Monoclinic Nb8MnReMo2 from first principles

This crystal was modelled from Nb4WMo (Cmmm) by replacing W by Re, then replacing 50% of the Re by Mn in an ordered pattern.

Method
We optimised the atoms and lattice with plane-wave r2SCAN in VASP, keeping the symmetry. For comparison we relaxed it with PBEsol (VASP) and the machine-learned potential PET-OMat-S.

Computing times, on virtual CPUs of a shared Intel Xeon server
Method | k-points | One run
r2SCAN (VASP) | 7×6×6 | not given
r2SCAN (GPAW) | 7×6×6 | 11 min on 8 CPUs
PBEsol (VASP) | 7×6×6 | not given
PET-OMat-S | n/a | under 1 s on 1 CPU
One run is the wall time to compute the 12-atom cell from scratch, at fixed geometry with those k-points, plus any analysis of its bands, orbitals and charges, which differs between methods.

The properties listed below are for a state with no moment on Mn. The formation energy's elemental references include antiferromagnetic fcc Mn. The density of states is a broadened average over interpolated bands, and can be 20% or more from the value at the Fermi level itself. The k-mesh alone can make changes of about 3% in the density of states, so its trend here is hardly resolved.

Structure
The crystal is monoclinic (C2/m). Its primitive cell in POSCAR format:
Nb8MnReMo2
1.0
2.258 -4.8905 0
4.5205 0.0021 4.5201
-4.5205 -0.0021 4.5201
Nb Mo Mn Re
8 2 1 1
Direct
0.3179 0.1685 0.8315
0.32 0.6718 0.3282
0.68 0.3282 0.6718
0.6821 0.8315 0.1685
0.6818 0.3277 0.1683
0.6818 0.8317 0.6723
0.3182 0.6723 0.8317
0.3182 0.1683 0.3277
0 0.5 0
0 0 0.5
0 0 0
0 0.5 0.5

Stability
At 0 K, PET-OMat-S finds no imaginary vibration in a supercell of 24 atoms.

Properties
Method | Formation energy (eV/atom) | Volume per atom (Å³) | Bulk modulus (GPa) | Density of states within 0.4 eV of E_F (states/eV per atom)
r2SCAN | −0.118 | 16.66 | n/a | 0.64
PBEsol | −0.134 | 16.23 | n/a | 0.66
PET-OMat-S | −0.108 | 16.97 | 200 | n/a

It has no band gap in r2SCAN.